Relaxed structures: Cd3ZnTe2Se2

Biaxial strain was applied to Cd3ZnTe2Se2 in the (010) plane. Positive strain is tensile. Indices refer to the conventional cell of the ordered crystal (Cmm2). The atoms and the rest of the lattice relaxed, so that the only stress is the imposed one.

Cd3ZnTe2Se2 (Cmm2), -0.5% biaxial strain in the (010) plane, relaxed in PBE (VASP):
{"group": "Cmm2", "cell": {"a": 8.841, "b": 8.984, "c": 6.254}, "sites": [["Cd", "2b", 0, 0.5, 0.0106], ["Cd", "4c", 0.25, 0.25, 0.4811], ["Se", "4d", 0.239, 0, 0.2404], ["Te", "4e", 0, 0.238, 0.7629], ["Zn", "2a", 0, 0, 0.0206]]}

Cd3ZnTe2Se2 (Cmm2), +0.5% biaxial strain in the (010) plane, relaxed in PBE (VASP):
{"group": "Cmm2", "cell": {"a": 8.907, "b": 8.93, "c": 6.316}, "sites": [["Cd", "2b", 0, 0.5, 0.9861], ["Cd", "4c", 0.25, 0.25, 0.5168], ["Se", "4e", 0, 0.2385, 0.7612], ["Te", "4d", 0.2387, 0, 0.2389], ["Zn", "2a", 0, 0, 0.98]]}

Cd3ZnTe2Se2 (Cmm2), +1% biaxial strain in the (010) plane, relaxed in PBE (VASP):
{"group": "Cmm2", "cell": {"a": 8.872, "b": 8.974, "c": 6.348}, "sites": [["Cd", "2b", 0, 0.5, 0.9851], ["Cd", "4c", 0.25, 0.25, 0.5159], ["Se", "4e", 0, 0.2384, 0.7619], ["Te", "4d", 0.2388, 0, 0.2397], ["Zn", "2a", 0, 0, 0.9798]]}

Cd3ZnTe2Se2 (Cmm2), +1% biaxial strain in the (010) plane, other dimensions held, relaxed in PBE (VASP):
{"group": "Cmm2", "cell": {"a": 8.945, "b": 8.974, "c": 6.348}, "sites": [["Cd", "2b", 0, 0.5, 0.9865], ["Cd", "4c", 0.25, 0.25, 0.5167], ["Se", "4e", 0, 0.2386, 0.7611], ["Te", "4d", 0.2387, 0, 0.239], ["Zn", "2a", 0, 0, 0.9799]]}
